Ag2Cr3NbO8 (R-3m)

The starting structure is that of Li2Cr3NbO8 (Cm), with Li replaced by Ag.

Method
VASP relaxed the atoms and the lattice in PBE+U, with PBE PAW potentials (O, Cr_pv, Nb_pv, Ag), a 520 eV cutoff, Gaussian smearing of 0.05 eV, U = 3.7 eV on Cr d and 5×5×5 k-points along the computed cell's own vectors. r2SCAN was run once at that geometry, with no U, from the same starting spins. Its potential for Cr has the 3p shell in the core. The spins are collinear and spin–orbit coupling is left out, so no moment has an orbital part. An atom's moment is the part within a sphere round it, so the atoms' moments needn't add up to the cell's. In a test, such moments on V to Ni lay typically 0.2 to 0.4 μB from measured ordered moments. In a test, a search of spin orders like the one below ended with antiparallel spins for three in four known antiferromagnets, and with parallel ones for seven in eight ferromagnets.

Computing times, on virtual CPUs of a shared Intel Xeon server
Method | k-points | Work | Runs | Total CPU time
PBE+U (VASP) | 5×5×5 | 1 cell of 14 atoms, relaxed | 5 | 2.3 h
r2SCAN (VASP) | 5×5×5 | 1 cell of 14 atoms, fixed geometry | 1 | 27 min
A total includes any relaxation, mostly from another method's geometry, and further runs for band edges, spin states, other properties or references, whose cells and meshes can differ.

The PBE+U formation energy is against the pure elements, each relaxed by the same method but with no U on Cr. It includes the fitted corrections of Wang et al. (2021) that the Materials Project uses: −0.687 eV for each O and −1.999 eV for each Cr. In a test on known compounds, such values lay typically 0.05 eV per atom from measured enthalpies, and over 0.18 in one case of ten. It doesn't show whether the crystal is stable against other compounds.

Structure
The crystal is trigonal (R-3m). Its 14-atom cell in POSCAR format:
Ag2Cr3NbO8
1.0
5.4313 -3.1357 -0.0027
5.4313 3.1357 -0.0027
-3.6183 0 5.1533
O Cr Nb Ag
8 3 1 2
Direct
0.2752 0.2752 0.8254
0.7249 0.7249 0.1746
0.2718 0.2718 0.236
0.2718 0.6924 0.236
0.6924 0.2718 0.236
0.3076 0.7282 0.764
0.7282 0.3076 0.764
0.7282 0.7282 0.764
0 0.5 0
0.5 0 0
0.5 0.5 0
0.5 0.5 0.5
0.1322 0.1322 0.3966
0.8678 0.8678 0.6034

Spin moments in μB, in the same order of atoms:
PBE+U: −0.05 −0.05 −0.03 −0.03 −0.03 −0.03 −0.03 −0.03 3.00 3.00 3.00 0.03 −0.01 −0.01
r2SCAN: −0.01 −0.01 −0.02 −0.02 −0.02 −0.02 −0.02 −0.02 2.94 2.94 2.94 0.06 0.00 0.00

Results
Net spin moment of the 14-atom cell: PBE+U gives 9.00 μB, r2SCAN gives 8.99 μB
Formation energy: PBE+U gives −2.014 eV/atom
Volume: PBE+U gives 12.53 Å³ per atom

In PBE+U the state given has parallel spins, and a gap at the computed k-points. Its spins started with sizes of 4 μB on Cr and 0.6 μB on Nb. The crystal was first relaxed from a start with parallel spins, and two other patterns of signs were then tried at that geometry. The first state is the one given. The nearest other had antiparallel spins that cancel, and lay 1 meV per atom of Cr above it. So small a difference leaves the true order open. The relaxation kept the symmetry of the atoms and their starting spins. Any distortions of under 0.02 Å were then averaged out. The crystal started in the space group Cm and ended in R-3m.